Relaxed structures: CdHgSSe

Films of CdHgSSe with (11-20) faces were cut to different thicknesses. Each has the bulk's composition, and bare surfaces. Indices refer to the conventional cell of the ordered crystal (R3m). The in-plane lattice was held at the bulk's, and all atoms relaxed.

The (11-20) surface of CdHgSSe (R3m), 4.2 Å film, relaxed in PBEsol (VASP):
8
Lattice="7.3272 0.0001 0 -2.4504 6.9179 0 0 0 15.1177" pbc="T T F"
Se -1.081 5.973 6.212
S 3.864 2.434 6.373
Hg 3.527 0.09 7.219
Cd 5.888 3.61 7.205
Cd 7.113 0.151 7.912
Hg 2.302 3.549 7.898
S 2.639 5.893 8.745
Se 0.144 2.514 8.906

The (11-20) surface of CdHgSSe (R3m), 6.4 Å film, relaxed in PBEsol (VASP):
12
Lattice="7.3272 0.0001 0 -2.4504 6.9179 0 0 0 17.2354" pbc="T T F"
Se -1.27 6.052 6.284
S 3.719 2.565 6.394
Cd 5.918 3.563 6.907
Hg 3.44 0.165 6.955
Se 0.206 2.482 8.618
Hg 2.785 3.369 8.618
S 2.554 5.957 8.618
Cd -2.342 6.741 8.618
Hg 3.44 0.165 10.281
Cd 5.918 3.563 10.329
S 3.719 2.565 10.841
Se -1.27 6.052 10.951

The (11-20) surface of CdHgSSe (R3m), 8.5 Å film, relaxed in PBEsol (VASP):
16
Lattice="7.3272 0.0001 0 -2.4504 6.9179 0 0 0 19.353" pbc="T T F"
Se -1.196 6.035 6.207
S 3.741 2.489 6.379
Cd 5.84 3.617 7.054
Hg 3.445 0.12 7.15
Hg 2.548 3.513 8.292
Cd -2.417 6.834 8.37
Se 0.108 2.528 8.76
S 2.55 5.995 8.778
S 3.775 2.536 10.575
Se -1.118 5.987 10.593
Cd -1.192 3.375 10.983
Hg 3.773 0.054 11.061
Hg 2.22 3.579 12.203
Cd 7.065 0.158 12.299
S 2.516 5.948 12.974
Se 0.029 2.576 13.146
